Crystal record: ZrHfPtSe6 (R3)

ZrHfPtSe6 was derived from ZrSnPtSe6 (R3; itself made from SnSe2 by substitution) by replacing Sn by Hf.

How was it computed?
We optimised the atoms and lattice with plane-wave rev-vdW-DF2 in VASP, keeping the symmetry. We then ran the hybrid HSE06@PBE (GPAW) and mBJ (VASP) on the result.

Computing times, on virtual CPUs of a shared server
Method | k-points | One run
rev-vdW-DF2 (VASP) | 6×6×6 | not given
mBJ (VASP) | 6×6×6 | not given
HSE06@PBE (GPAW) | 3×3×3 | 2.9 min on 2 CPUs
One run is the wall time to compute the 9-atom cell from scratch, at fixed geometry with those k-points, plus any analysis of its bands, orbitals and charges, which differs between methods.

The HSE06@PBE k-mesh misses a band edge, which was reached by a step of 0.22 eV along the rev-vdW-DF2 bands. Spin-orbit coupling is left out of the properties listed below, though the crystal holds Pt. In rev-vdW-DF2, the conduction edge lies off the points of symmetry and was only roughly located, which at times puts the electron mass 10% or more off.

What does the calculation predict?
Property | rev-vdW-DF2 | HSE06@PBE | mBJ
Band gap (eV) | 0.55 | 1.13 | 0.99
Formation energy (eV/atom) | −0.958 | n/a | n/a
Volume per atom (Å³) | 24.04 | n/a | n/a
Harmonic-mean electron mass (m_e) | 0.625 | n/a | 0.790
Harmonic-mean hole mass (m_e) | 0.30 | n/a | 0.38

In rev-vdW-DF2 the gap is indirect; the valence edge is mainly Se p.

Where are the atoms?
The crystal is trigonal (R3). Its primitive cell in JSON:
{"lattice_angstrom": [[0.0, -3.6572, -6.2263], [-3.1672, 1.8286, -6.2263], [3.1672, 1.8286, -6.2263]], "species": ["Se", "Se", "Se", "Se", "Se", "Se", "Zr", "Hf", "Pt"], "fractional": [[0.7625, 0.0897, 0.4036], [0.2339, 0.917, 0.5933], [0.4036, 0.7625, 0.0897], [0.917, 0.5933, 0.2339], [0.0897, 0.4036, 0.7625], [0.5933, 0.2339, 0.917], [0.6669, 0.6669, 0.6669], [0.333, 0.333, 0.333], [0.0001, 0.0001, 0.0001]]}